Relaxed structures: Sn2ZrSiGe4

The Zr and Si atoms of Sn2ZrSiGe4 were arranged in different patterns on the sites that they share. All patterns used one cell of 16 atoms with 4 of these sites, and the atoms and the lattice relaxed.

Sn2ZrSiGe4 (Cm), Cm order with 0% unlike pairs, relaxed in PBEsol:
{"group": "Cm", "cell": {"a": 13.142, "b": 8.403, "c": 9.6, "beta": 131.7}, "sites": [["Ge", "2a", 0.2155, 0, 0.3714], ["Ge", "2a", 0.2157, 0.5, 0.3323], ["Ge", "2a", 0.3956, 0, 0.3573], ["Ge", "2a", 0.4223, 0.5, 0.3534], ["Ge", "4b", 0.0891, 0.2461, 0.1784], ["Ge", "4b", 0.1656, 0.2452, 0.81], ["Si", "2a", 0.1172, 0.5, 0.6655], ["Si", "2a", 0.2848, 0.5, 0.6492], ["Sn", "4b", 0.3839, 0.2414, 0.1725], ["Sn", "4b", 0.4362, 0.214, 0.8075], ["Zr", "2a", 0.2087, 0, 0.6501], ["Zr", "2a", 0.4908, 0.5, 0.6839]]}
